Relaxed structures: Ca2BiS

Films of Ca2BiS with (11-20) faces were cut to different thicknesses. Each has the bulk's composition, and bare surfaces. Indices refer to the conventional cell of the ordered crystal (R-3m). The in-plane lattice was held at the bulk's, and all atoms relaxed.

Ca2BiS (R-3m), relaxed in r2SCAN+SOC:
{"group": "R-3m", "cell": {"a": 4.098, "c": 22.985}, "sites": [["Bi", "3a", 0, 0, 0], ["Ca", "6c", 0, 0, 0.2368], ["S", "3b", 0, 0, 0.5]]}

The (11-20) surface of Ca2BiS (R-3m), 4.0 Å film, relaxed in r2SCAN:
8
Lattice="8.0856 -0.0291 0 -2.0321 6.7642 0 0 0 15.0053" pbc="T T F"
Ca 1.872 1.645 6.625
Bi -1.016 3.382 6.64
Ca 4.182 5.09 6.625
S 4.043 -0.015 6.673
S 3.027 3.368 8.332
Bi 0 0 8.365
Ca 5.198 1.708 8.38
Ca 0.856 5.028 8.38

The (11-20) surface of Ca2BiS (R-3m), 4.0 Å film, relaxed in PBEsol:
8
Lattice="8.0501 0.0017 0 -1.9978 6.6501 0 0 0 15.0053" pbc="T T F"
Ca 1.878 1.641 6.612
Ca 4.175 5.011 6.612
S 4.025 0.001 6.679
Bi -0.999 3.325 6.696
Bi 0 0 8.309
S 3.026 3.326 8.326
Ca 5.174 1.686 8.394
Ca 0.879 4.966 8.394

The (11-20) surface of Ca2BiS (R-3m), 4.0 Å film, relaxed in r2SCAN+SOC:
8
Lattice="8.0184 -0.0618 0 -2.0425 6.7986 0 0 0 15.0053" pbc="T T F"
Bi -1.021 3.399 6.388
S 4.009 -0.031 6.707
Ca 1.795 1.586 6.684
Ca 4.181 5.15 6.684
Ca 5.202 1.751 8.321
S 2.988 3.368 8.299
Ca 0.774 4.986 8.321
Bi 0 0 8.618

The (11-20) surface of Ca2BiS (R-3m), 6.0 Å film, relaxed in r2SCAN:
12
Lattice="8.0856 -0.0291 0 -2.0321 6.7642 0 0 0 17.0106" pbc="T T F"
S 4.043 -0.015 6.461
Ca 1.794 1.608 6.618
Ca 4.259 5.127 6.618
Bi -1.016 3.382 6.87
Bi 0 0 8.505
Ca 5.133 1.479 8.505
S 3.027 3.368 8.505
Ca 0.92 5.257 8.505
Bi -1.016 3.382 10.141
Ca 1.794 1.608 10.393
Ca 4.259 5.127 10.393
S 4.043 -0.015 10.549

The (11-20) surface of Ca2BiS (R-3m), 6.0 Å film, relaxed in PBEsol:
12
Lattice="8.0501 0.0017 0 -1.9978 6.6501 0 0 0 17.0106" pbc="T T F"
S 4.025 0.001 6.474
Ca 1.806 1.598 6.621
Ca 4.246 5.054 6.621
Bi -0.999 3.325 6.902
Bi 0 0 8.505
Ca 5.099 1.471 8.505
S 3.026 3.326 8.505
Ca 0.953 5.181 8.505
Bi -0.999 3.325 10.109
Ca 1.806 1.598 10.39
Ca 4.246 5.054 10.39
S 4.025 0.001 10.537

The (11-20) surface of Ca2BiS (R-3m), 6.0 Å film, relaxed in r2SCAN+SOC:
12
Lattice="8.0184 -0.0618 0 -2.0425 6.7986 0 0 0 17.0106" pbc="T T F"
S 4.009 -0.031 6.533
Bi -1.021 3.399 6.486
Ca 1.81 1.608 6.592
Ca 4.166 5.129 6.592
Bi 0 0 8.505
Ca 5.18 1.549 8.505
S 2.988 3.368 8.505
Ca 0.796 5.188 8.505
Ca 1.81 1.608 10.419
Ca 4.166 5.129 10.419
S 4.009 -0.031 10.478
Bi -1.021 3.399 10.525

The (11-20) surface of Ca2BiS (R-3m), 8.0 Å film, relaxed in r2SCAN:
16
Lattice="8.0856 -0.0291 0 -2.0321 6.7642 0 0 0 19.016" pbc="T T F"
Bi -1.016 3.382 6.448
S 4.043 -0.015 6.456
Ca 1.704 1.577 6.726
Ca 4.35 5.158 6.726
Ca 5.167 1.545 8.319
Ca 0.887 5.19 8.319
S 3.027 3.368 8.438
Bi 0 0 8.989
Bi -1.016 3.382 10.027
S 4.043 -0.015 10.578
Ca 1.903 1.808 10.697
Ca 4.151 4.928 10.697
Ca 5.366 1.776 12.29
Ca 0.687 4.959 12.29
Bi 0 0 12.568
S 3.027 3.368 12.56

The (11-20) surface of Ca2BiS (R-3m), 8.0 Å film, relaxed in PBEsol:
16
Lattice="8.0501 0.0017 0 -1.9978 6.6501 0 0 0 19.016" pbc="T T F"
S 4.025 0.001 6.469
Bi -0.999 3.325 6.544
Ca 1.697 1.548 6.752
Ca 4.355 5.104 6.752
Ca 5.129 1.524 8.343
Ca 0.923 5.128 8.343
S 3.026 3.326 8.448
Bi 0 0 9.021
Bi -0.999 3.325 9.995
S 4.025 0.001 10.567
Ca 1.922 1.803 10.673
Ca 4.131 4.849 10.673
Ca 5.354 1.779 12.264
Ca 0.698 4.873 12.264
Bi 0 0 12.472
S 3.026 3.326 12.547

The (11-20) surface of Ca2BiS (R-3m), 8.0 Å film, relaxed in r2SCAN+SOC:
16
Lattice="8.0184 -0.0618 0 -2.0425 6.7986 0 0 0 19.016" pbc="T T F"
Bi -1.021 3.399 6.269
S 4.009 -0.031 6.556
Ca 1.807 1.623 6.58
Ca 4.169 5.114 6.58
Ca 5.208 1.604 8.398
S 2.988 3.368 8.42
Ca 0.768 5.133 8.398
Bi 0 0 8.493
Bi -1.021 3.399 10.523
S 4.009 -0.031 10.596
Ca 1.789 1.733 10.617
Ca 4.187 5.003 10.617
Ca 5.19 1.714 12.436
Ca 0.786 5.023 12.436
S 2.988 3.368 12.46
Bi 0 0 12.747
